Relaxed structures: Pt3Cu2In

In Pt3Cu2In, one Pt atom in 18 (next to 6 Cu, 2 In and 4 Pt) was replaced by Ni or Pd. All runs used one cell of 36 atoms, in which the atoms and the lattice relaxed.

Pt3Cu2In (C2/m), relaxed in r2SCAN:
{"group": "C2/m", "cell": {"a": 4.07, "b": 12.163, "c": 7.138, "beta": 90.1}, "sites": [["Cu", "2b", 0, 0.5, 0], ["Cu", "2d", 0, 0.5, 0.5], ["Cu", "4g", 0, 0.1702, 0], ["In", "4h", 0, 0.1554, 0.5], ["Pt", "4i", 0.0004, 0, 0.2254], ["Pt", "8j", 0.0001, 0.3347, 0.237]]}

Pt3Cu2In (C2/m), relaxed in PBEsol:
{"group": "C2/m", "cell": {"a": 4.044, "b": 12.077, "c": 7.123, "beta": 90.09}, "sites": [["Cu", "2b", 0, 0.5, 0], ["Cu", "2d", 0, 0.5, 0.5], ["Cu", "4g", 0, 0.1702, 0], ["In", "4h", 0, 0.1556, 0.5], ["Pt", "4i", 0.0004, 0, 0.225], ["Pt", "8j", 0.0001, 0.3348, 0.2364]]}

Ni substituting for Pt (next to 6 Cu, 2 In and 4 Pt) in Pt3Cu2In (C2/m), 1 in 18, relaxed in r2SCAN:
36
Lattice="4.055 0 -7.1194 -6.0926 -6.057 -0.0058 -6.0926 6.057 -0.0058" pbc="T T T"
Cu -2.036 -4.058 -7.109
Cu -4.086 -2.08 -7.117
Cu 0.009 -2.08 -7.113
Cu -6.165 0 -7.114
Cu -2.035 0 -7.118
Cu 2.085 0 -7.106
Cu -4.086 2.08 -7.117
Cu 0.009 2.08 -7.113
Cu -2.036 4.058 -7.109
Pt -2.04 -2.022 -5.455
Ni -8.131 0 -5.522
Pt -4.083 0 -5.533
Pt 0.008 0 -5.529
Pt -2.04 2.022 -5.455
Pt -4.032 -4.093 -5.436
Pt -6.13 -1.958 -5.434
Pt -6.13 1.958 -5.434
Pt -4.032 4.093 -5.436
In -4.061 -1.885 -3.568
In -0.009 -1.903 -3.584
In -8.125 -1.834 -3.585
Cu -2.032 0 -3.59
Cu 2.029 0 -3.569
In -8.125 1.834 -3.585
In -4.061 1.885 -3.568
In -0.009 1.903 -3.584
Cu -6.096 0 -3.544
Pt -4.068 -4.058 -1.699
Pt -6.094 -2.012 -1.676
Pt -2.028 -2.004 -1.698
Pt -6.094 2.012 -1.676
Pt -2.028 2.004 -1.698
Pt -4.068 4.058 -1.699
Pt -8.134 0 -1.586
Pt -4.047 0 -1.592
Pt -0.005 0 -1.638

Ni substituting for Pt (next to 6 Cu, 2 In and 4 Pt) in Pt3Cu2In (C2/m), 1 in 18, relaxed in PBEsol:
36
Lattice="4.0302 0 -7.1053 -6.0536 -6.0142 -0.0048 -6.0536 6.0142 -0.0048" pbc="T T T"
Cu -2.021 -4.031 -7.094
Cu -4.059 -2.066 -7.102
Cu 0.01 -2.067 -7.099
Cu -6.127 0 -7.098
Cu -2.02 0 -7.103
Cu 2.076 0 -7.091
Cu -4.059 2.066 -7.102
Cu 0.01 2.067 -7.099
Cu -2.021 4.031 -7.094
Ni -8.078 0 -5.509
Pt -4.056 0 -5.525
Pt 0.009 0 -5.523
Pt -4.008 -4.062 -5.427
Pt -2.026 -2.007 -5.448
Pt -6.087 -1.945 -5.424
Pt -6.087 1.945 -5.424
Pt -2.026 2.007 -5.448
Pt -4.008 4.062 -5.427
In -4.033 -1.873 -3.559
In -0.01 -1.894 -3.578
In -8.073 -1.821 -3.577
Cu -2.019 0 -3.584
Cu 2.013 0 -3.562
In -8.073 1.821 -3.577
In -4.033 1.873 -3.559
In -0.01 1.894 -3.578
Cu -6.052 0 -3.532
Pt -4.042 -4.031 -1.692
Pt -6.055 -1.997 -1.667
Pt -2.014 -1.989 -1.69
Pt -6.055 1.997 -1.667
Pt -2.014 1.989 -1.69
Pt -4.042 4.031 -1.692
Pt -8.083 0 -1.576
Pt -4.02 0 -1.582
Pt -0.005 0 -1.639

Pd substituting for Pt (next to 6 Cu, 2 In and 4 Pt) in Pt3Cu2In (C2/m), 1 in 18, relaxed in r2SCAN:
36
Lattice="4.0701 0 -7.1095 -6.114 -6.0893 -0.0051 -6.114 6.0893 -0.0051" pbc="T T T"
Cu -2.043 -4.014 -7.112
Cu -2.049 0 -7.112
Cu 2.031 0 -7.107
Cu -2.043 4.014 -7.112
Pd -8.156 0 -5.51
Pt -4.088 0 -5.509
Pt -0.002 0 -5.506
Pt -4.08 -4.078 -5.435
Pt -6.119 -2.01 -5.436
Pt -2.043 -2.016 -5.43
Pt -6.119 2.01 -5.436
Pt -2.043 2.016 -5.43
Pt -4.08 4.078 -5.435
In -8.156 -1.892 -3.577
In -4.077 -1.897 -3.558
In -0.004 -1.893 -3.553
Cu -6.111 0 -3.559
Cu -2.042 0 -3.557
Cu 2.029 0 -3.553
In -8.156 1.892 -3.577
In -4.077 1.897 -3.558
In -0.004 1.893 -3.553
Pt -4.077 -4.077 -1.688
Pt -6.116 -2.012 -1.693
Pt -2.038 -2.013 -1.682
Pt -6.116 2.012 -1.693
Pt -2.038 2.013 -1.682
Pt -4.077 4.077 -1.688
Pt -8.149 0 -1.63
Pt -4.078 0 -1.605
Pt -0.001 0 -1.586
Cu -8.151 -2.066 -0.009
Cu -4.078 -2.072 -0.003
Cu -10.184 0 -0.009
Cu -8.151 2.066 -0.009
Cu -4.078 2.072 -0.003

Pd substituting for Pt (next to 6 Cu, 2 In and 4 Pt) in Pt3Cu2In (C2/m), 1 in 18, relaxed in PBEsol:
36
Lattice="4.0431 0 -7.0989 -6.0718 -6.0442 -0.0042 -6.0718 6.0442 -0.0042" pbc="T T T"
Cu -2.027 -3.987 -7.1
Cu -6.074 0 -7.105
Cu -2.033 0 -7.101
Cu 2.021 0 -7.096
Cu -2.027 3.987 -7.1
Pd -8.099 0 -5.501
Pt -4.058 0 -5.503
Pt -0.001 0 -5.502
Pt -4.052 -4.049 -5.43
Pt -6.075 -1.994 -5.429
Pt -2.028 -2 -5.426
Pt -6.075 1.994 -5.429
Pt -2.028 2 -5.426
Pt -4.052 4.049 -5.43
In -8.099 -1.878 -3.57
In -4.048 -1.885 -3.552
Cu -6.067 0 -3.551
Cu -2.027 0 -3.552
In -8.099 1.878 -3.57
In -4.048 1.885 -3.552
In -0.004 -1.882 -3.549
Cu 2.015 0 -3.548
In -0.004 1.882 -3.549
Pt -4.049 -4.049 -1.681
Pt -6.074 -1.997 -1.685
Pt -2.024 -1.997 -1.676
Pt -6.074 1.997 -1.685
Pt -2.024 1.997 -1.676
Pt -4.049 4.049 -1.681
Pt -8.094 0 -1.619
Pt -4.048 0 -1.598
Pt -0.001 0 -1.585
Cu -8.095 -2.052 -0.007
Cu -4.05 -2.058 -0.003
Cu -8.095 2.052 -0.007
Cu -4.05 2.058 -0.003
